Relaxed structures: CoAl

Superlattices of CoAl and IrAl were built with (001) interfaces. Each has n planes of Co and then n of Ir, and n was varied. Each stands free: its atoms and lattice relaxed, so the two kinds of layer share one in-plane lattice. The two pure crystals are given unstrained, in the same structure.

CoAl (Pm-3m), relaxed in PBEsol (our DFT code):
{"group": "Pm-3m", "cell": {"a": 2.823}, "sites": [["Al", "1b", 0.5, 0.5, 0.5], ["Co", "1a", 0, 0, 0]]}

CoAl (Pm-3m), relaxed in AM05 (VASP):
{"group": "Pm-3m", "cell": {"a": 2.822}, "sites": [["Al", "1b", 0.5, 0.5, 0.5], ["Co", "1a", 0, 0, 0]]}

CoIrAl2 (P4/mmm), 1 + 1 superlattice, spin-polarized, relaxed in PBEsol (our DFT code):
{"group": "P4/mmm", "cell": {"a": 2.921, "c": 5.79}, "sites": [["Al", "2h", 0.5, 0.5, 0.2653], ["Co", "1b", 0, 0, 0.5], ["Ir", "1a", 0, 0, 0]]}

CoIrAl2 (P4/mmm), 1 + 1 superlattice, spin-polarized, relaxed in AM05 (VASP):
{"group": "P4/mmm", "cell": {"a": 2.917, "c": 5.791}, "sites": [["Al", "2h", 0.5, 0.5, 0.2652], ["Co", "1b", 0, 0, 0.5], ["Ir", "1a", 0, 0, 0]]}

CoIrAl2 (P4/mmm), 2 + 2 superlattice, spin-polarized, relaxed in PBEsol (our DFT code):
{"group": "P4/mmm", "cell": {"a": 2.924, "c": 11.565}, "sites": [["Al", "1c", 0.5, 0.5, 0], ["Al", "1d", 0.5, 0.5, 0.5], ["Al", "2h", 0.5, 0.5, 0.2648], ["Co", "2g", 0, 0, 0.3815], ["Ir", "2g", 0, 0, 0.1317]]}

CoIrAl2 (P4/mmm), 3 + 3 superlattice, spin-polarized, relaxed in PBEsol (our DFT code):
{"group": "P4/mmm", "cell": {"a": 2.925, "c": 17.352}, "sites": [["Al", "2h", 0.5, 0.5, 0.0883], ["Al", "2h", 0.5, 0.5, 0.2649], ["Al", "2h", 0.5, 0.5, 0.4213], ["Co", "1b", 0, 0, 0.5], ["Co", "2g", 0, 0, 0.3416], ["Ir", "1a", 0, 0, 0], ["Ir", "2g", 0, 0, 0.1753]]}

CoIrAl2 (P4/mmm), 4 + 4 superlattice, spin-polarized, relaxed in PBEsol (our DFT code):
{"group": "P4/mmm", "cell": {"a": 2.922, "c": 23.183}, "sites": [["Al", "1c", 0.5, 0.5, 0], ["Al", "1d", 0.5, 0.5, 0.5], ["Al", "2h", 0.5, 0.5, 0.1323], ["Al", "2h", 0.5, 0.5, 0.2646], ["Al", "2h", 0.5, 0.5, 0.3817], ["Co", "2g", 0, 0, 0.322], ["Co", "2g", 0, 0, 0.4406], ["Ir", "2g", 0, 0, 0.0658], ["Ir", "2g", 0, 0, 0.1973]]}

IrAl (Pm-3m), relaxed in PBEsol (our DFT code):
{"group": "Pm-3m", "cell": {"a": 2.989}, "sites": [["Al", "1b", 0.5, 0.5, 0.5], ["Ir", "1a", 0, 0, 0]]}

IrAl (Pm-3m), relaxed in AM05 (VASP):
{"group": "Pm-3m", "cell": {"a": 2.986}, "sites": [["Al", "1b", 0.5, 0.5, 0.5], ["Ir", "1a", 0, 0, 0]]}
